Computed properties of Sr2Ca2MgZn3 (Fmmm)

Sr2Ca2MgZn3 was modelled from Sr4MgZn3 (P4/mmm) by rearranging the Mg and Zn atoms into a pattern of space group I4/mmm, then replacing 50% of the Sr by Ca in an ordered pattern.

r2SCAN: meta-GGA DFT (VASP), gave the structure
HSE06: hybrid DFT (VASP), at the r2SCAN geometry
PBEsol: plane-wave DFT (VASP), relaxed for itself

Computing times, on virtual CPUs of a shared Intel Xeon server
Method | k-points | One run
r2SCAN (VASP) | 4×4×4 | 5.6 min on 16 CPUs
PBEsol (VASP) | 4×4×4 | 2.3 min on 8 CPUs
MS-B86bl (VASP) | 4×4×4 | 5.4 min on 12 CPUs
HSE06 (VASP) | 4×4×4 | 33 min on 16 CPUs
One run is the wall time to compute the 16-atom cell from scratch, at fixed geometry with those k-points, plus any analysis of its bands, orbitals and charges, which differs between methods. HSE06 (VASP) takes its exact exchange from every second k-point along each axis.

HSE06 tends to make a metal's bands too wide and its moments too large, so a GGA is often nearer to measurement. The density of states is a broadened average over interpolated bands, and can be 20% or more from the value at the Fermi level itself.

Property | r2SCAN | HSE06 | PBEsol
Formation energy (eV/atom) | −0.134 | n/a | −0.122
Volume per atom (Å³) | 28.41 | n/a | 27.29
Density of states within 0.4 eV of E_F (states/eV per atom) | 0.74 | 0.62 | 0.76

It has no band gap in r2SCAN. It has none in HSE06 either.

At 0 K, the machine-learned potential MACE-MPA-0 finds no imaginary vibration in a supercell of 64 atoms. Its r2SCAN energy of mixing from Sr4MgZn3 and Ca4MgZn3 in the I4/mmm structure is +11 meV/atom.

The crystal is orthorhombic (Fmmm). Its primitive cell in fractional coordinates:
a, b, c = 7.686, 7.686, 9.42 Å; α, β, γ = 114.05°, 114.05°, 90.05°
Mg 0.0098 0.0098 0.0196
Mg 0.2402 0.2402 0.4804
Zn 0.4909 0.4909 0.9817
Zn 0.7591 0.7591 0.5183
Zn 0.0019 0.5019 0.0038
Zn 0.5019 0.0019 0.0038
Zn 0.2481 0.7481 0.4962
Zn 0.7481 0.2481 0.4962
Ca 0.3886 0.8614 0.25
Ca 0.8614 0.3886 0.25
Ca 0.125 0.125 0.75
Ca 0.625 0.625 0.75
Sr 0.625 0.125 0.75
Sr 0.125 0.625 0.75
Sr 0.8595 0.8595 0.25
Sr 0.3905 0.3905 0.25